Relaxed structures: MgWRh2

Biaxial strain was applied to MgWRh2 in the (100) plane. Positive strain is tensile. The atoms and the rest of the lattice relaxed, so that the only stress is the imposed one.

MgWRh2 (P4/mmm), relaxed in WC (SIESTA):
{"group": "P4/mmm", "cell": {"a": 2.872, "c": 7.166}, "sites": [["Mg", "1a", 0, 0, 0], ["Rh", "2h", 0.5, 0.5, 0.2557], ["W", "1b", 0, 0, 0.5]]}

MgWRh2 (P4/mmm), +1.5% biaxial strain in the (100) plane, relaxed in r2SCAN (our DFT code):
{"group": "Pmmm", "cell": {"a": 2.845, "b": 2.917, "c": 7.255}, "sites": [["Mg", "1a", 0, 0, 0], ["Rh", "2t", 0.5, 0.5, 0.2581], ["W", "1c", 0, 0, 0.5]]}

MgWRh2 (P4/mmm), +1.5% biaxial strain in the (100) plane, relaxed in PBEsol (our DFT code):
{"group": "Pmmm", "cell": {"a": 2.83, "b": 2.9, "c": 7.276}, "sites": [["Mg", "1a", 0, 0, 0], ["Rh", "2t", 0.5, 0.5, 0.2595], ["W", "1c", 0, 0, 0.5]]}

MgWRh2 (P4/mmm), +1.5% biaxial strain in the (100) plane, relaxed in r2SCAN+SOC (our DFT code):
{"group": "Pmmm", "cell": {"a": 2.846, "b": 2.918, "c": 7.258}, "sites": [["Mg", "1a", 0, 0, 0], ["Rh", "2t", 0.5, 0.5, 0.2582], ["W", "1c", 0, 0, 0.5]]}

MgWRh2 (P4/mmm), +1.5% biaxial strain in the (100) plane, relaxed in HSE06 (our DFT code):
{"group": "Pmmm", "cell": {"a": 2.834, "b": 2.898, "c": 7.267}, "sites": [["Mg", "1a", 0, 0, 0], ["Rh", "2t", 0.5, 0.5, 0.2577], ["W", "1c", 0, 0, 0.5]]}

MgWRh2 (P4/mmm), +3% biaxial strain in the (100) plane, relaxed in r2SCAN (our DFT code):
{"group": "Pmmm", "cell": {"a": 2.823, "b": 2.96, "c": 7.363}, "sites": [["Mg", "1a", 0, 0, 0], ["Rh", "2t", 0.5, 0.5, 0.2613], ["W", "1c", 0, 0, 0.5]]}

MgWRh2 (P4/mmm), +3% biaxial strain in the (100) plane, relaxed in PBEsol (our DFT code):
{"group": "Pmmm", "cell": {"a": 2.808, "b": 2.943, "c": 7.383}, "sites": [["Mg", "1a", 0, 0, 0], ["Rh", "2t", 0.5, 0.5, 0.2627], ["W", "1c", 0, 0, 0.5]]}

MgWRh2 (P4/mmm), +3% biaxial strain in the (100) plane, relaxed in r2SCAN+SOC (our DFT code):
{"group": "Pmmm", "cell": {"a": 2.824, "b": 2.961, "c": 7.365}, "sites": [["Mg", "1a", 0, 0, 0], ["Rh", "2t", 0.5, 0.5, 0.2613], ["W", "1c", 0, 0, 0.5]]}

MgWRh2 (P4/mmm), +3% biaxial strain in the (100) plane, relaxed in HSE06 (our DFT code):
{"group": "Pmmm", "cell": {"a": 2.816, "b": 2.941, "c": 7.375}, "sites": [["Mg", "1a", 0, 0, 0], ["Rh", "2t", 0.5, 0.5, 0.2609], ["W", "1c", 0, 0, 0.5]]}

MgWRh2 (P4/mmm), +4.5% biaxial strain in the (100) plane, relaxed in r2SCAN (our DFT code):
{"group": "Pmmm", "cell": {"a": 2.805, "b": 3.003, "c": 7.47}, "sites": [["Mg", "1a", 0, 0, 0], ["Rh", "2t", 0.5, 0.5, 0.2651], ["W", "1c", 0, 0, 0.5]]}

MgWRh2 (P4/mmm), +4.5% biaxial strain in the (100) plane, relaxed in PBEsol (our DFT code):
{"group": "Pmmm", "cell": {"a": 2.79, "b": 2.986, "c": 7.491}, "sites": [["Mg", "1a", 0, 0, 0], ["Rh", "2t", 0.5, 0.5, 0.2661], ["W", "1c", 0, 0, 0.5]]}

MgWRh2 (P4/mmm), +4.5% biaxial strain in the (100) plane, relaxed in r2SCAN+SOC (our DFT code):
{"group": "Pmmm", "cell": {"a": 2.805, "b": 3.004, "c": 7.473}, "sites": [["Mg", "1a", 0, 0, 0], ["Rh", "2t", 0.5, 0.5, 0.2652], ["W", "1c", 0, 0, 0.5]]}

MgWRh2 (P4/mmm), +4.5% biaxial strain in the (100) plane, relaxed in HSE06 (our DFT code):
{"group": "Pmmm", "cell": {"a": 2.799, "b": 2.984, "c": 7.482}, "sites": [["Mg", "1a", 0, 0, 0], ["Rh", "2t", 0.5, 0.5, 0.2647], ["W", "1c", 0, 0, 0.5]]}

MgWRh2 (P4/mmm), +4.5% biaxial strain in the (100) plane, relaxed in WC (SIESTA):
{"group": "Pmmm", "cell": {"a": 2.803, "b": 3.002, "c": 7.488}, "sites": [["Mg", "1a", 0, 0, 0], ["Rh", "2t", 0.5, 0.5, 0.2653], ["W", "1c", 0, 0, 0.5]]}

MgWRh2 (P4/mmm), +4.5% biaxial strain in the (100) plane, other dimensions held, relaxed in r2SCAN (our DFT code):
{"group": "Pmmm", "cell": {"a": 2.874, "b": 3.003, "c": 7.47}, "sites": [["Mg", "1a", 0, 0, 0], ["Rh", "2t", 0.5, 0.5, 0.2677], ["W", "1c", 0, 0, 0.5]]}

MgWRh2 (P4/mmm), +4.5% biaxial strain in the (100) plane, other dimensions held, relaxed in PBEsol (our DFT code):
{"group": "Pmmm", "cell": {"a": 2.857, "b": 2.986, "c": 7.491}, "sites": [["Mg", "1a", 0, 0, 0], ["Rh", "2t", 0.5, 0.5, 0.2687], ["W", "1c", 0, 0, 0.5]]}

MgWRh2 (P4/mmm), +4.5% biaxial strain in the (100) plane, other dimensions held, relaxed in r2SCAN+SOC (our DFT code):
{"group": "Pmmm", "cell": {"a": 2.875, "b": 3.004, "c": 7.473}, "sites": [["Mg", "1a", 0, 0, 0], ["Rh", "2t", 0.5, 0.5, 0.2679], ["W", "1c", 0, 0, 0.5]]}

MgWRh2 (P4/mmm), +4.5% biaxial strain in the (100) plane, other dimensions held, relaxed in HSE06 (our DFT code):
{"group": "Pmmm", "cell": {"a": 2.855, "b": 2.984, "c": 7.482}, "sites": [["Mg", "1a", 0, 0, 0], ["Rh", "2t", 0.5, 0.5, 0.2666], ["W", "1c", 0, 0, 0.5]]}
